Relaxed structures: TaIrSi

In TaIrSi, one Ta atom in 8 was replaced by Ti, Nb or Hf. All runs used one cell of 24 atoms, in which the atoms and the lattice relaxed.

Ti substituting for Ta in TaIrSi (Pnma), 1 in 8, relaxed in r2SCAN:
24
Lattice="-6.3859 3.7886 -0.0001 6.3859 3.7886 0.0001 -0.0001 -3.7886 -7.2625" pbc="T T T"
Ir -2.264 0.947 -6.789
Ir 4.131 0.947 -6.791
Si -4.667 0.947 -6.357
Si 1.72 0.947 -6.372
Ta -0.154 -0.936 -6.013
Ta -0.154 2.83 -6.013
Ta 3.043 2.824 -4.884
Ta -3.343 2.859 -4.885
Si -1.499 0.947 -4.51
Si 4.926 0.947 -4.534
Ir 0.918 0.947 -4.111
Ir 0.946 4.736 -4.09
Ir -0.931 -0.95 -3.162
Ir -0.931 2.844 -3.162
Si -4.897 2.838 -2.732
Si 1.489 2.845 -2.732
Ti -3.037 0.947 -2.354
Ta 3.34 0.947 -2.39
Ta 0.152 0.947 -1.257
Ta 0.142 4.736 -1.246
Si -1.726 2.836 -0.909
Si 4.66 2.847 -0.909
Ir -4.125 2.845 -0.473
Ir 2.261 2.838 -0.473

Ti substituting for Ta in TaIrSi (Pnma), 1 in 8, relaxed in PBEsol:
24
Lattice="-6.3507 3.7842 0.0007 6.3507 3.7842 -0.0007 0.0008 -3.7842 -7.2442" pbc="T T T"
Ir -2.249 0.946 -6.779
Ir 4.11 0.946 -6.781
Si 1.705 0.946 -6.353
Si -4.648 0.946 -6.339
Ta -0.156 -0.934 -5.993
Ta -0.156 2.826 -5.993
Ta 3.025 2.823 -4.877
Ta -3.325 2.854 -4.876
Si -1.498 0.946 -4.498
Si 4.892 0.946 -4.526
Ir 0.916 0.946 -4.092
Ir 0.941 4.73 -4.075
Ir -0.926 -0.949 -3.162
Ir -0.926 2.841 -3.162
Si -4.861 2.833 -2.722
Si 1.489 2.844 -2.723
Ta 3.326 0.946 -2.378
Ti -3.019 0.946 -2.343
Ta 0.154 0.946 -1.26
Ta 0.144 4.73 -1.249
Si -1.711 2.831 -0.91
Si 4.64 2.845 -0.911
Ir -4.104 2.842 -0.463
Ir 2.247 2.834 -0.464

Nb substituting for Ta in TaIrSi (Pnma), 1 in 8, relaxed in r2SCAN:
24
Lattice="-6.403 3.7829 0.0009 6.403 3.7829 -0.0009 0.001 -3.7829 -7.2757" pbc="T T T"
Ir -2.269 0.946 -6.797
Ir 4.131 0.946 -6.797
Si -4.683 0.946 -6.373
Si 1.721 0.946 -6.376
Ta -0.153 -0.944 -6.028
Ta -0.153 2.835 -6.028
Ta -3.354 2.838 -4.887
Ta 3.049 2.836 -4.888
Si -1.481 0.946 -4.535
Si 4.921 0.946 -4.542
Ir 0.932 0.946 -4.115
Ir 0.927 4.729 -4.121
Ir -0.923 -0.949 -3.165
Ir -0.923 2.841 -3.165
Si -4.92 2.835 -2.732
Si 1.483 2.84 -2.733
Nb -3.05 0.946 -2.39
Ta 3.356 0.946 -2.387
Ta 0.152 0.946 -1.252
Ta 0.153 4.729 -1.251
Si -1.722 2.837 -0.906
Si 4.681 2.838 -0.907
Ir -4.133 2.842 -0.467
Ir 2.27 2.833 -0.468

Nb substituting for Ta in TaIrSi (Pnma), 1 in 8, relaxed in PBEsol:
24
Lattice="-6.3682 3.7786 0.0013 6.3682 3.7786 -0.0013 0.0015 -3.7786 -7.2571" pbc="T T T"
Ir -2.255 0.945 -6.787
Ir 4.11 0.945 -6.788
Si -4.665 0.945 -6.355
Si 1.706 0.945 -6.358
Ta -0.155 -0.942 -6.007
Ta -0.155 2.831 -6.007
Ta -3.337 2.835 -4.88
Ta 3.031 2.833 -4.881
Si -1.48 0.945 -4.523
Si 4.888 0.945 -4.533
Ir 0.929 0.945 -4.096
Ir 0.924 4.723 -4.104
Ir -0.919 -0.948 -3.164
Ir -0.919 2.838 -3.164
Si -4.885 2.83 -2.723
Si 1.483 2.838 -2.724
Nb -3.03 0.945 -2.377
Ta 3.341 0.945 -2.376
Ta 0.153 0.945 -1.255
Ta 0.155 4.723 -1.253
Si -1.707 2.833 -0.906
Si 4.662 2.835 -0.907
Ir -4.112 2.838 -0.458
Ir 2.256 2.83 -0.46

Hf substituting for Ta in TaIrSi (Pnma), 1 in 8, relaxed in r2SCAN:
24
Lattice="-6.4083 3.7995 -0.0049 6.4083 3.7995 0.0049 -0.0056 -3.7995 -7.287" pbc="T T T"
Ir -2.285 0.95 -6.818
Ir 4.143 0.95 -6.801
Si -4.685 0.95 -6.363
Si 1.717 0.95 -6.408
Ta -0.152 -0.952 -6.031
Ta -0.152 2.852 -6.031
Ta 3.048 2.815 -4.909
Ta -3.36 2.884 -4.914
Si -1.489 0.95 -4.57
Si 4.942 0.95 -4.537
Ir 0.911 0.95 -4.144
Ir 0.944 4.749 -4.093
Ir -0.938 -0.953 -3.174
Ir -0.938 2.853 -3.174
Si -4.943 2.877 -2.751
Si 1.465 2.822 -2.747
Hf -3.057 0.95 -2.358
Ta 3.345 0.95 -2.401
Ta 0.142 4.749 -1.257
Ta 0.161 0.95 -1.242
Si 4.697 2.837 -0.887
Si -1.711 2.862 -0.892
Ir 2.268 2.833 -0.469
Ir -4.14 2.866 -0.474

Hf substituting for Ta in TaIrSi (Pnma), 1 in 8, relaxed in PBEsol:
24
Lattice="-6.3746 3.7942 -0.0046 6.3746 3.7942 0.0046 -0.0053 -3.7942 -7.2681" pbc="T T T"
Ir -2.27 0.949 -6.808
Ir 4.123 0.949 -6.789
Si 1.702 0.949 -6.388
Si -4.667 0.949 -6.346
Ta -0.155 -0.951 -6.01
Ta -0.155 2.848 -6.01
Ta 3.031 2.815 -4.899
Ta -3.344 2.876 -4.904
Si -1.487 0.949 -4.56
Si 4.908 0.949 -4.528
Ir 0.909 0.949 -4.125
Ir 0.939 4.743 -4.077
Ir -0.934 -0.951 -3.173
Ir -0.934 2.848 -3.173
Si 1.465 2.82 -2.736
Si -4.909 2.872 -2.741
Hf -3.039 0.949 -2.351
Ta 3.331 0.949 -2.388
Ta 0.143 4.743 -1.259
Ta 0.163 0.949 -1.245
Si 4.678 2.836 -0.888
Si -1.697 2.856 -0.893
Ir 2.255 2.829 -0.46
Ir -4.119 2.862 -0.465
